Relaxed structures: In5NP2As2

Films of In5NP2As2 with (11-20) faces were cut to different thicknesses. Each has the bulk's composition, and bare surfaces. Indices refer to the conventional cell of the ordered crystal (R3m). The in-plane lattice was held at the bulk's, and all atoms relaxed.

The (11-20) surface of In5NP2As2 (R3m), 4.2 Å film, relaxed in PBE (VASP):
20
Lattice="17.2108 -0.0001 0 -1.0036 7.1284 0 0 0 15.078" pbc="T T F"
As 14.289 2.866 6.028
As 0.128 6.07 6.035
P 10.244 6.944 6.213
P 4.274 1.984 6.294
In 16.554 3.76 7.124
In 2.432 6.847 7.113
In 13.467 0.612 7.202
In 6.539 2.512 7.333
N 7.31 4.466 7.344
In 9.347 4.928 7.471
In 9.849 1.364 7.607
N 7.812 0.901 7.734
In 6.038 6.076 7.745
In 12.965 4.176 7.875
In 17.056 0.195 7.954
In 2.934 3.283 7.965
P 3.773 5.548 8.784
P 10.746 3.38 8.865
As 0.63 2.506 9.043
As 13.787 6.43 9.05

The (11-20) surface of In5NP2As2 (R3m), 6.2 Å film, relaxed in PBE (VASP):
30
Lattice="17.2108 -0.0001 0 -1.0036 7.1284 0 0 0 17.1559" pbc="T T F"
As 14.045 3.215 6.086
As 0.056 6.19 6.093
P 10.808 0.294 6.24
P 4.346 1.915 6.252
In 13.266 0.777 6.745
In 16.574 3.711 6.711
In 2.57 6.679 6.777
N 7.233 4.442 6.894
In 9.249 5.037 6.864
In 6.737 2.366 7.041
N 7.692 0.951 8.578
In 9.908 1.171 8.578
As 0.753 2.407 8.578
In 3.435 2.763 8.578
P 10.642 3.669 8.578
In 13.221 3.96 8.578
P 3.834 5.33 8.578
In 6.397 5.692 8.578
As 13.705 6.591 8.578
In -0.799 6.918 8.578
In 6.737 2.366 10.115
N 7.233 4.442 10.262
In 9.249 5.037 10.292
In 13.266 0.777 10.411
In 16.574 3.711 10.445
In 2.57 6.679 10.379
P 10.808 0.294 10.916
P 4.346 1.915 10.904
As 14.045 3.215 11.07
As 0.056 6.19 11.063

The (11-20) surface of In5NP2As2 (R3m), 8.3 Å film, relaxed in PBE (VASP):
40
Lattice="17.2108 -0.0001 0 -1.0036 7.1284 0 0 0 19.2339" pbc="T T F"
As 14.002 3.207 5.98
As 0.131 6.182 5.962
P 10.789 0.244 6.193
P 4.38 1.949 6.247
In 16.492 3.789 6.745
In 13.215 0.81 6.796
In 2.569 6.748 6.882
In 9.253 5.054 7.047
N 7.247 4.423 7.169
In 6.666 2.36 7.315
In -0.877 7.041 8.297
In 9.881 1.197 8.45
In 3.28 2.898 8.386
In 13.134 4.038 8.388
As 0.64 2.499 8.605
In 6.382 5.739 8.639
As 13.691 6.629 8.554
N 7.695 0.962 8.668
P 10.591 3.668 8.682
P 3.802 5.41 8.663
P 11.093 0.104 10.551
P 4.304 1.845 10.571
In 6.884 2.174 10.595
N 7.193 4.526 10.566
As 0.138 6.063 10.629
As 14.193 3.065 10.68
In 13.635 0.474 10.846
In 9.38 4.761 10.784
In 2.778 6.462 10.847
In -0.376 3.477 10.937
In 6.164 5.925 11.919
N 7.749 0.859 12.065
In 9.755 1.49 12.187
In 3.071 3.184 12.352
In 12.713 4.374 12.438
In 16.993 0.225 12.489
P 10.287 3.809 13.041
P 3.878 5.514 12.987
As 0.633 2.618 13.272
As 13.5 6.771 13.253
